Relaxed structures: Ag3Al5

In Ag3Al5, every Al atom was replaced by Mg, Ti, Ga or In. Each began in the structure of Ag3Al5, and the atoms and the lattice relaxed within its symmetry.

Ag3Ga5 (Amm2), held on the lattice of Ag3Al5, relaxed in PBEsol (GPAW):
{"group": "Amm2", "cell": {"a": 2.902, "b": 7.983, "c": 11.246}, "sites": [["Ag", "2a", 0, 0, 0.0052], ["Ag", "4e", 0.5, 0.2486, 0.871], ["Ga", "2a", 0, 0, 0.2558], ["Ga", "2a", 0, 0, 0.5011], ["Ga", "2a", 0, 0, 0.7526], ["Ga", "4e", 0.5, 0.2446, 0.1217]]}
